Relaxed structures: NbVN2

Biaxial strain was applied to NbVN2 in the (001) plane. Positive strain is tensile. Indices refer to the conventional cell of the ordered crystal (Pmm2). On the hexagonal axes of the simpler crystal in which V and Nb aren't told apart, (001) is of the type {10-10}. The atoms and the rest of the lattice relaxed, so that the only stress is the imposed one.

NbVN2 (Pmm2), +0.75% biaxial strain in the (001) plane, relaxed in PBEsol:
{"group": "Pmm2", "cell": {"a": 2.77, "b": 2.86, "c": 4.873}, "sites": [["N", "1a", 0, 0, 0.6545], ["N", "1b", 0, 0.5, 0.1781], ["Nb", "1d", 0.5, 0.5, 0.8344], ["V", "1c", 0.5, 0, 0.3329]]}

NbVN2 (Pmm2), +1.5% biaxial strain in the (001) plane, relaxed in PBEsol:
{"group": "Pmm2", "cell": {"a": 2.791, "b": 2.881, "c": 4.854}, "sites": [["N", "1a", 0, 0, 0.6554], ["N", "1b", 0, 0.5, 0.1777], ["Nb", "1d", 0.5, 0.5, 0.8342], ["V", "1c", 0.5, 0, 0.3327]]}

NbVN2 (Pmm2), +2.25% biaxial strain in the (001) plane, relaxed in PBEsol:
{"group": "Pmm2", "cell": {"a": 2.811, "b": 2.902, "c": 4.834}, "sites": [["N", "1a", 0, 0, 0.6562], ["N", "1b", 0, 0.5, 0.1772], ["Nb", "1d", 0.5, 0.5, 0.834], ["V", "1c", 0.5, 0, 0.3326]]}

NbVN2 (Pmm2), +2.25% biaxial strain in the (001) plane, other dimensions held, relaxed in PBEsol:
{"group": "Pmm2", "cell": {"a": 2.811, "b": 2.902, "c": 4.894}, "sites": [["N", "1a", 0, 0, 0.6561], ["N", "1b", 0, 0.5, 0.1767], ["Nb", "1d", 0.5, 0.5, 0.8344], ["V", "1c", 0.5, 0, 0.3328]]}
